Computed properties of InBiS2 (C2/m)

The starting structure is a calculated one from the Alexandria database (agm003137684).

Structure relaxed by PBEsol in the program GPAW. Relaxed separately: the machine-learned potential SevenNet-0.

Computing times, on virtual CPUs of a shared Intel Xeon server
Method | k-points | One run
PBEsol (GPAW) | 10×6×10 | 5.4 min on 8 CPUs
r2SCAN (VASP) | 10×6×10 | not given
r2SCAN-L (VASP) | 10×6×10 | not given
HSE06 (VASP) | 8×6×8 | not given
SevenNet-0 | n/a | under 1 s on 1 CPU
One run is the wall time to compute the 8-atom cell from scratch, at fixed geometry with those k-points, plus any analysis of its bands, orbitals and charges, which differs between methods. HSE06 (VASP) takes its exact exchange from every second k-point along each axis.

The formation energy's elemental references include the S8 molecule. The density of states is a broadened average over interpolated bands, and can be 20% or more from the value at the Fermi level itself.

The crystal is monoclinic (C2/m). Its primitive cell in extended XYZ format, in Å:
8
Lattice="0 3.7274 0 -0.7613 0 6.4017 8.4651 -1.8637 -0.0592" pbc="T T T"
S 0.948 0 4.428
S 6.755 1.864 1.915
S 6.399 0 5.096
S 1.305 1.864 1.246
In 0 0 0
In -0.381 1.864 3.201
Bi 3.674 0 4.62
Bi 4.029 1.864 1.723

Property | PBEsol | SevenNet-0
Formation energy (eV/atom) | −0.448 | −0.418
Volume per atom (Å³) | 25.23 | 27.26
Bulk modulus (GPa) | n/a | 43
Density of states at E_F (states/eV per atom) | 0.14 | n/a

It has no band gap in PBEsol, and the states at the Fermi level are mainly Bi p. It has none in HSE06 either.

At 0 K, SevenNet-0 finds a vibration that is very soft or unstable.